Cubic ZrV3Rh12 from first principles

This crystal was built from VRh3 (Pm-3m) by replacing 25% of the V by Sb in an ordered pattern, then replacing Sb by Zr.

Method
r2SCAN: meta-GGA DFT (VASP), gave the structure
PBEsol: plane-wave DFT (GPAW), relaxed for itself
PET-MAD-S 1.6: machine-learned potential, relaxed for itself

Computing times, on virtual CPUs of a shared Intel Xeon server
Method | k-points | One run
r2SCAN (VASP) | 7×7×7 | not given
r2SCAN (GPAW) | 7×7×7 | 23 min on 8 CPUs
PBEsol (GPAW) | 7×7×7 | 3.6 min on 8 CPUs
PET-MAD-S 1.6 | n/a | under 1 s on 1 CPU
One run is the wall time to compute the 16-atom cell from scratch, at fixed geometry with those k-points, plus any analysis of its bands, orbitals and charges, which differs between methods.

The density of states is a broadened average over interpolated bands, and can be 20% or more from the value at the Fermi level itself.

Structure
The crystal is cubic (Im-3m). Its primitive cell in extended XYZ format, in Å:
16
Lattice="3.8195 3.8195 3.8195 -3.8195 3.8195 -3.8195 -3.8195 -3.8195 3.8195" pbc="T T T"
Zr 0 0 0
V -3.819 0 0
V 0 0 3.819
V 0 3.819 0
Rh 0 1.949 1.949
Rh -3.819 1.871 1.871
Rh -3.819 -1.871 1.871
Rh -3.819 1.871 -1.871
Rh -1.871 3.819 -1.871
Rh -1.949 0 1.949
Rh -1.871 3.819 1.871
Rh 1.871 3.819 1.871
Rh -1.871 -1.871 3.819
Rh -1.949 1.949 0
Rh 1.871 1.871 3.819
Rh -1.871 1.871 3.819

Stability
At 0 K, PET-MAD-S 1.6 finds no imaginary vibration at the zone centre.

Properties
Method | Formation energy (eV/atom) | Volume per atom (Å³) | Bulk modulus (GPa) | Density of states within 0.4 eV of E_F (states/eV per atom)
r2SCAN | −0.489 | 13.93 | n/a | 0.69
PBEsol | −0.463 | 13.77 | n/a | 0.75
PET-MAD-S 1.6 | −0.493 | 13.86 | 231 | n/a

It has no band gap in r2SCAN, and the states at the Fermi level are mainly Rh d.